Crystal record: SnPb4C3Ge2 (P3m1)

This crystal was built from SnSi4C3Ge2 (P3m1; itself made from SiC by substitution) by replacing Si by Pb.

PBEsol: plane-wave DFT (GPAW), gave the structure
PET-MAD-S 1.6: machine-learned potential, relaxed for itself

Computing times, on virtual CPUs of a shared server
Method | k-points | One run
PBEsol (GPAW) | 10×10×2 | 2 min on 6 CPUs
r2SCAN (VASP) | 10×10×2 | not given
PET-MAD-S 1.6 | n/a | under 1 s on 1 CPU
One run is the wall time to compute the 10-atom cell from scratch, at fixed geometry with those k-points, plus any analysis of its bands, orbitals and charges, which differs between methods.

An atom moved by 0.9 Å as the cell relaxed, so its bonds may not be those that it was built with. The cell's proportions changed by 31% as it relaxed. A machine-learned potential finds that this structure, once disturbed, distorts and gains at least 92 meV per atom. The density of states is a broadened average over interpolated bands, and can be 20% or more from the value at the Fermi level itself. The formation energy's elemental references include diamond-cubic C.

data_SnPb4C3Ge2
_symmetry_space_group_name_H-M 'P3m1'
_symmetry_Int_Tables_number 156
_cell_length_a 3.568
_cell_length_b 3.568
_cell_length_c 19.888
_cell_angle_alpha 90
_cell_angle_beta 90
_cell_angle_gamma 120
loop_
_atom_site_label
_atom_site_fract_x
_atom_site_fract_y
_atom_site_fract_z
C1 0 0 0.8534
C2 0.3333 0.6667 0.4275
C3 0 0 0.2686
Pb1 0.3333 0.6667 0.5442
Pb2 0 0 0.9695
Pb3 0.6667 0.3333 0.8102
Pb4 0 0 0.3855
Ge1 0.3333 0.6667 0.0946
Ge2 0.6667 0.3333 0.664
Sn1 0.3333 0.6667 0.2326

Formation energy (eV/atom): PBEsol gives 1.016, PET-MAD-S 1.6 gives 1.042
Volume per atom (Å³): PBEsol gives 21.92, PET-MAD-S 1.6 gives 22.53
Density of states at E_F (states/eV per atom): PBEsol gives 0.41

It has no band gap in PBEsol, and the states at the Fermi level are mainly Pb p, C p and Ge p.

At 0 K, PET-MAD-S 1.6 finds it unstable, with imaginary vibration in a supercell of 40 atoms (down to 123i cm⁻¹). In PBEsol it is unstable against its elements.